Relaxed structures: MnBr2

One point defect at a time was put into MnBr2: Mn vacancy; Br vacancy (site 2 of 2). The perfect cell has 24 atoms. Its lattice was held, and the atoms relaxed.

MnBr2 (P63mc), spin-polarized, relaxed in r2SCAN+rVV10 (VASP):
{"group": "P6_3mc", "cell": {"a": 3.844, "c": 12.532}, "sites": [["Br", "2a", 0, 0, 0.1207], ["Br", "2b", "1/3", "2/3", 0.3792], ["Mn", "2b", "1/3", "2/3", 0.9999]]}

A neutral Mn vacancy in MnBr2 (P63mc), 24-atom cell, spin-polarized, relaxed in r2SCAN+rVV10 (VASP):
{"group": "P3m1", "cell": {"a": 7.689, "c": 12.532}, "sites": [["Br", "1a", 0, 0, 0.3775], ["Br", "1b", "1/3", "2/3", 0.1283], ["Br", "1b", "1/3", "2/3", 0.6195], ["Br", "1c", "2/3", "1/3", 0.8716], ["Br", "3d", 0.176, 0.352, 0.8909], ["Br", "3d", 0.3312, 0.1656, 0.6211], ["Br", "3d", 0.3523, 0.1762, 0.1094], ["Br", "3d", 0.501, 0.002, 0.3795], ["Mn", "1c", "2/3", "1/3", 0.5023], ["Mn", "3d", 0.1667, 0.3335, 0.499], ["Mn", "3d", 0.5002, 0.0004, 0.9999]]}

A neutral Mn vacancy in MnBr2 (P63mc), 24-atom cell, spin-polarized, relaxed in rev-vdW-DF2 (VASP):
{"group": "P3m1", "cell": {"a": 7.668, "c": 12.474}, "sites": [["Br", "1a", 0, 0, 0.3763], ["Br", "1b", "1/3", "2/3", 0.1292], ["Br", "1b", "1/3", "2/3", 0.6202], ["Br", "1c", "2/3", "1/3", 0.8707], ["Br", "3d", 0.176, 0.3519, 0.8908], ["Br", "3d", 0.3311, 0.1655, 0.6219], ["Br", "3d", 0.3523, 0.1762, 0.1098], ["Br", "3d", 0.5011, 0.0022, 0.3787], ["Mn", "1c", "2/3", "1/3", 0.5022], ["Mn", "3d", 0.1667, 0.3334, 0.4989], ["Mn", "3d", 0.5003, 0.0005, 0.9999]]}

A neutral Br vacancy (site 2 of 2) in MnBr2 (P63mc), 24-atom cell, spin-polarized, relaxed in r2SCAN+rVV10 (VASP):
{"group": "P3m1", "cell": {"a": 7.689, "c": 12.532}, "sites": [["Br", "1b", "1/3", "2/3", 0.1206], ["Br", "1b", "1/3", "2/3", 0.661], ["Br", "1c", "2/3", "1/3", 0.8796], ["Br", "3d", 0.0033, 0.5017, 0.372], ["Br", "3d", 0.1646, 0.3293, 0.8826], ["Br", "3d", 0.3222, 0.1611, 0.6006], ["Br", "3d", 0.3346, 0.1673, 0.1235], ["Mn", "1a", 0, 0, 0.0048], ["Mn", "1c", "2/3", "1/3", 0.4918], ["Mn", "3d", 0.2013, 0.4026, 0.5076], ["Mn", "3d", 0.5003, 0.0006, 0.0012]]}

A neutral Br vacancy (site 2 of 2) in MnBr2 (P63mc), 24-atom cell, spin-polarized, relaxed in rev-vdW-DF2 (VASP):
{"group": "P3m1", "cell": {"a": 7.668, "c": 12.474}, "sites": [["Br", "1b", "1/3", "2/3", 0.1205], ["Br", "1b", "1/3", "2/3", 0.6561], ["Br", "1c", "2/3", "1/3", 0.8779], ["Br", "3d", 0.0046, 0.5023, 0.3732], ["Br", "3d", 0.1648, 0.3296, 0.8807], ["Br", "3d", 0.323, 0.1615, 0.604], ["Br", "3d", 0.3344, 0.1672, 0.1237], ["Mn", "1a", 0, 0, 0.004], ["Mn", "1c", "2/3", "1/3", 0.4936], ["Mn", "3d", 0.1965, 0.393, 0.5075], ["Mn", "3d", 0.5003, 0.0006, 0.0003]]}
